Crystal record: Ag2NaInBr4 (P2/m)

This crystal was modelled from K2NaInBr4 (P2/m) by replacing K by Ag.

HSE06: hybrid DFT (our DFT code), gave the structure
r2SCAN: meta-GGA DFT (our DFT code), relaxed for itself
r2SCAN+SOC: meta-GGA DFT (our DFT code), at the HSE06 geometry
SevenNet-l3i5: machine-learned potential, relaxed for itself

Computing times, on virtual CPUs of a shared Intel Xeon server
Method | k-points | One run
HSE06 (our DFT code) | 2×4×2 | 2.4 min on 1 CPU
r2SCAN (our DFT code) | 4×6×3 | 1.9 min on 1 CPU
r2SCAN+SOC (our DFT code) | 4×6×3 | 2.2 min on 2 CPUs
TPSSh (VASP) | 2×3×2 | not given
SevenNet-l3i5 | n/a | under 1 s on 1 CPU
One run is the wall time to compute the 8-atom cell from scratch, at fixed geometry with those k-points, plus any analysis of its bands, orbitals and charges, which differs between methods. Semilocal runs correct the energies, forces and stresses of HSE06 (our DFT code) for a coarse k-mesh, and a single run's time leaves them out.

A machine-learned potential finds that this structure, once disturbed, distorts and gains at least 11 meV per atom. The formation energy's elemental references include the Br2 molecule. The HSE06 k-mesh is coarse, which can put its gap about 0.05 eV off.

The crystal is monoclinic (P2/m). Its primitive cell in fractional coordinates:
a, b, c = 7.447, 4.268, 7.581 Å; α, β, γ = 90°, 109.9°, 90°
Na 0.5 0.5 0
Ag 0 0 0
Ag 0 0.5 0.5
Br 0.2257 0 0.7481
Br 0.7743 0 0.2519
Br 0.2237 0.5 0.222
Br 0.7763 0.5 0.778
In 0.5 0 0.5

Na has 6 Br at 3.07 to 3.12 Å; In has 6 Br at 3.21 Å; Ag has 6 Br at 2.87 to 3.10 Å.

Property | HSE06 | r2SCAN | r2SCAN+SOC | SevenNet-l3i5
Band gap (eV) | 2.34 | 1.79 | 1.81 | n/a
Formation energy (eV/atom) | −0.857 | −0.919 | n/a | −0.771
Volume per atom (Å³) | 28.32 | 27.65 | n/a | 29.45
Harmonic-mean electron mass (m_e) | n/a | 0.511 | n/a | n/a
Highest TO phonon at Γ (cm⁻¹) | 124 | 129 | n/a | 148

In HSE06 the gap is indirect.

At 0 K, HSE06 finds a vibration that is very soft or unstable, though r2SCAN finds no imaginary vibration at the zone centre.